Relaxed structures: CrPI

In CrPI, every Cr atom was replaced by Nb or Mo. Each began in the structure of CrPI, and the atoms and the lattice relaxed within its symmetry.

CrPI (P-6m2), spin-polarized, unstable to distortion according to a learned potential, relaxed in rev-vdW-DF2 (VASP):
{"group": "P-6m2", "cell": {"a": 3.663, "c": 12.445}, "sites": [["Cr", "1a", 0, 0, 0], ["Cr", "1d", "1/3", "2/3", 0.5], ["I", "2h", "1/3", "2/3", 0.1489], ["P", "2g", 0, 0, 0.4123]]}

NbPI (P-6m2), unstable to distortion according to a learned potential, relaxed in rev-vdW-DF2 (VASP):
{"group": "P-6m2", "cell": {"a": 3.715, "c": 12.631}, "sites": [["I", "2h", "1/3", "2/3", 0.1525], ["Nb", "1a", 0, 0, 0], ["Nb", "1d", "1/3", "2/3", 0.5], ["P", "2g", 0, 0, 0.4052]]}

MoPI (P-6m2), spin-polarized, unstable to distortion according to a learned potential, relaxed in rev-vdW-DF2 (VASP):
{"group": "P-6m2", "cell": {"a": 3.694, "c": 12.395}, "sites": [["I", "2h", "1/3", "2/3", 0.148], ["Mo", "1a", 0, 0, 0], ["Mo", "1d", "1/3", "2/3", 0.5], ["P", "2g", 0, 0, 0.4069]]}

NbPI (P-6m2), held on the lattice of CrPI, relaxed in rev-vdW-DF2 (VASP):
{"group": "P-6m2", "cell": {"a": 3.663, "c": 12.446}, "sites": [["I", "2h", "1/3", "2/3", 0.1556], ["Nb", "1a", 0, 0, 0], ["Nb", "1d", "1/3", "2/3", 0.5], ["P", "2g", 0, 0, 0.4018]]}
